Crystal record: SrCuOSe (Cmcm)

SrCuOSe was derived from SrCuOS (Cmcm; itself made from SrCuO2 by substitution) by replacing S by Se.

Method
The geometry is from PBEsol (420 eV cutoff) under symmetry constraints. Values from the machine-learned potential MACE-MPA-0 and r2SCAN+rVV10 follow a separate relaxation.

Computing times, on virtual CPUs of a shared Intel Xeon (Granite Rapids) server
Method | k-points | One run
PBEsol | 9×8×9 | 2.7 min on 1 CPU
r2SCAN+rVV10 | 9×8×9 | 2.5 min on 1 CPU
MACE-MPA-0 | n/a | under 1 s on 1 CPU
One run is the wall time to compute the 8-atom cell from scratch, at fixed geometry with those k-points, plus any analysis of its bands, orbitals and charges, which differs between methods.

A machine-learned potential finds that this structure, once disturbed, distorts and gains at least 53 meV per atom. The density of states is a broadened average over interpolated bands, and can be 20% or more from the value at the Fermi level itself.

Structure
The crystal is orthorhombic, Cmcm (No. 63), with a = 4.114 Å, b = 18.139 Å, c = 4.227 Å. Its sites are O 4c (0, 0.0497, 3/4); Se 4c (0, 0.1800, 1/4); Cu 4c (0, 0.0533, 1/4); Sr 4c (0, 0.3615, 1/4).

Properties
Formation energy (eV/atom): PBEsol gives −1.295, MACE-MPA-0 gives −1.334, r2SCAN+rVV10 gives −1.473
Volume per atom (Å³): PBEsol gives 19.71, MACE-MPA-0 gives 20.61, r2SCAN+rVV10 gives 20.01
Bulk modulus (GPa): PBEsol gives 51, MACE-MPA-0 gives 53
Density of states at E_F (states/eV per atom): PBEsol gives 0.28, r2SCAN+rVV10 gives 0.22
Shear modulus (GPa): PBEsol gives 22, MACE-MPA-0 gives 26
Highest phonon at Γ (cm⁻¹): PBEsol gives 524, MACE-MPA-0 gives 477

It has no band gap in PBEsol, and the states at the Fermi level are mainly Cu d, Se p and O p.

Stability
At 0 K, PBEsol finds no imaginary vibration at the zone centre, though MACE-MPA-0 finds it unstable, with imaginary vibration in a supercell of 32 atoms (down to 118i cm⁻¹).